PdIn3 (Immm)

PdIn3 was derived from CuIn3 (C2/m; itself made from In by substitution) by replacing Cu by Pd.

Structure relaxed by PBEsol in a DFT program. Relaxed separately: the machine-learned potential MACE-MPA-0.

Computing times, on virtual CPUs of a shared Intel Xeon (Granite Rapids) server
Method | k-points | One run
PBEsol | 12×12×12 | 2.8 min on 1 CPU
r2SCAN+rVV10 | 12×12×12 | 2 min on 1 CPU
MACE-MPA-0 | n/a | under 1 s on 1 CPU
One run is the wall time to compute the 4-atom cell from scratch, at fixed geometry with those k-points, plus any analysis of its bands, orbitals and charges, which differs between methods.

A machine-learned potential finds that this structure, once disturbed, distorts and gains at least 7 meV per atom. The density of states is a broadened average over interpolated bands, and can be 20% or more from the value at the Fermi level itself. In a related crystal, the mean Fermi velocity still moved on a denser k-mesh. The Fermi velocity is from interpolated bands, which at times puts it 10 to 20% too low.

Property | Method and value
Formation energy (eV/atom) | PBEsol gives −0.241, MACE-MPA-0 gives −0.249
Volume per atom (Å³) | PBEsol gives 22.20, MACE-MPA-0 gives 23.40
Density of states at E_F (states/eV per atom) | PBEsol gives 0.41
Highest phonon at Γ (cm⁻¹) | PBEsol gives 198, MACE-MPA-0 gives 171
Mean Fermi velocity (10⁵ m/s) | PBEsol gives 9.6

It has no band gap in PBEsol.

At 0 K, PBEsol finds no imaginary vibration at the zone centre, though MACE-MPA-0 finds almost no stiffness against one strain.

The crystal is orthorhombic (Immm). Its primitive cell in extended XYZ format, in Å:
4
Lattice="6.7945 -1.5342 -0.0409 6.7945 1.5342 -0.0409 -1.4753 0 4.2686" pbc="T T T"
Pd -0.738 0 2.134
In 8.348 0 2.885
In 3.766 0 1.302
In 6.795 0 -0.041